Tetragonal K2CdFeF6 from first principles

The starting structure is that of K2MgCuF6 (P4/mmm), with Cu replaced by Fe, and Mg replaced by Cd.

Method
VASP relaxed the atoms and the lattice in PBE+U, with PBE PAW potentials (F, K_sv, Fe_pv, Cd), a 520 eV cutoff, Gaussian smearing of 0.05 eV, U = 5.3 eV on Fe d and 4×4×3 k-points along the computed cell's own vectors. r2SCAN was run once at that geometry, with no U, from the same starting spins. The spins are collinear and spin–orbit coupling is left out, so no moment has an orbital part. An atom's moment is the part within a sphere round it, so the atoms' moments needn't add up to the cell's. In a test, such moments on V to Ni lay typically 0.2 to 0.4 μB from measured ordered moments. In a test, a search of spin orders like the one below ended with antiparallel spins for three in four known antiferromagnets, and with parallel ones for seven in eight ferromagnets.

Computing times, on virtual CPUs of a shared server
Method | k-points | Work | Runs | Total CPU time
PBE+U (VASP) | 4×4×3 | 1 cell of 20 atoms, relaxed | 8 | 2.3 h
r2SCAN (VASP) | 4×4×3 | 1 cell of 20 atoms, fixed geometry | 1 | 69 min
A total includes any relaxation, mostly from another method's geometry, and further runs for band edges, spin states, other properties or references, whose cells and meshes can differ.

A machine-learned potential finds that the relaxed structure, once disturbed, distorts and gains about 16 meV per atom or more. The PBE+U formation energy is against the pure elements, each relaxed by the same method but with no U on Fe. It includes the fitted corrections of Wang et al. (2021) that the Materials Project uses: −0.462 eV for each F and −2.256 eV for each Fe. In a test on known compounds, such values lay typically 0.05 eV per atom from measured enthalpies, and over 0.18 in one case of ten. It doesn't show whether the crystal is stable against other compounds.

Structure
The crystal is tetragonal (P4/mmm). Its 20-atom cell in JSON:
{"lattice_angstrom": [[-4.3676, -4.3676, 0.0], [-4.3676, 4.3676, 0.0], [0.0, 0.0, -8.5807]], "species": ["F", "F", "F", "F", "F", "F", "F", "F", "F", "F", "F", "F", "K", "K", "K", "K", "Fe", "Fe", "Cd", "Cd"], "fractional": [[0.0, 0.0, 0.7664], [0.0, 0.0, 0.2336], [0.75, 0.25, 0.0], [0.75, 0.25, 0.5], [0.75, 0.75, 0.0], [0.75, 0.75, 0.5], [0.5, 0.5, 0.7664], [0.5, 0.5, 0.2336], [0.25, 0.75, 0.0], [0.25, 0.75, 0.5], [0.25, 0.25, 0.0], [0.25, 0.25, 0.5], [0.5, 0.0, 0.7693], [0.5, 0.0, 0.2307], [0.0, 0.5, 0.7693], [0.0, 0.5, 0.2307], [0.0, 0.0, 0.0], [0.5, 0.5, 0.0], [0.0, 0.0, 0.5], [0.5, 0.5, 0.5]]}

Spin moments in μB, in the same order of atoms:
PBE+U: 0.02 0.02 0.00 0.00 0.00 0.00 −0.02 −0.02 0.00 0.00 0.00 0.00 0.00 0.00 0.00 0.00 3.77 −3.77 0.00 0.00
r2SCAN: 0.04 0.04 0.00 0.00 0.00 0.00 −0.04 −0.04 0.00 0.00 0.00 0.00 0.00 0.00 0.00 0.00 3.68 −3.68 0.01 −0.01

Results
Net spin moment of the 20-atom cell: PBE+U gives 0.00 μB, r2SCAN gives 0.00 μB
Formation energy: PBE+U gives −2.750 eV/atom
Volume: PBE+U gives 16.37 Å³ per atom

In PBE+U the state given has antiparallel spins that cancel, and a gap at the computed k-points. Its spins started with sizes of 5 μB on Fe. The cell was doubled to hold this order. The crystal was first relaxed from a start with parallel spins, and two other patterns of signs were then tried at that geometry. The lower lay 14 meV per atom of Fe below the first state, so it was relaxed in its turn and is the one given. The first had parallel spins, with a net moment of 8.00 μB for this cell. An order that wasn't tried may lie lower. The relaxation kept the symmetry of the atoms and their starting spins. Any distortions of under 0.02 Å were then averaged out.